Pd4Pt2Si3 (Amm2)

Pd4Pt2Si3 was built from Pd4Ni2Si3 (Amm2; itself made from Pd2Si by substitution) by replacing Ni by Pt.

We optimised the atoms and lattice with plane-wave PBEsol, keeping the symmetry. For comparison we relaxed it with the machine-learned potential PET-OMat-S.

Computing times, on virtual CPUs of a shared Intel Xeon (Granite Rapids) server
Method | k-points | One run
PBEsol | 9×6×6 | 3.2 min on 1 CPU
r2SCAN+rVV10 | 9×6×6 | 83 s on 1 CPU
PET-OMat-S | n/a | under 1 s on 1 CPU
One run is the wall time to compute the 9-atom cell from scratch, at fixed geometry with those k-points, plus any analysis of its bands, orbitals and charges, which differs between methods.

The density of states is a broadened average over interpolated bands, and can be 20% or more from the value at the Fermi level itself.

Method | Formation energy (eV/atom) | Volume per atom (Å³) | Bulk modulus (GPa) | Density of states at E_F (states/eV per atom)
PBEsol | −0.771 | 14.08 | n/a | 0.19
PET-OMat-S | −0.712 | 14.64 | 183 | n/a

It has no band gap in PBEsol.

At 0 K, PET-OMat-S finds no imaginary vibration in a supercell of 72 atoms.

The crystal is orthorhombic (Amm2). Its primitive cell in extended XYZ format, in Å:
9
Lattice="3.5482 0 0 0 5.5778 3.2019 0 -5.5778 3.2019" pbc="T T T"
Si 0 1.856 3.21
Si 0 -1.856 3.21
Si 1.774 0 0.026
Pt 0 -4.086 4.058
Pt 0 4.086 4.058
Pd 0 0 4.718
Pd 1.774 -2.15 5.094
Pd 1.774 2.15 5.094
Pd 1.774 0 2.55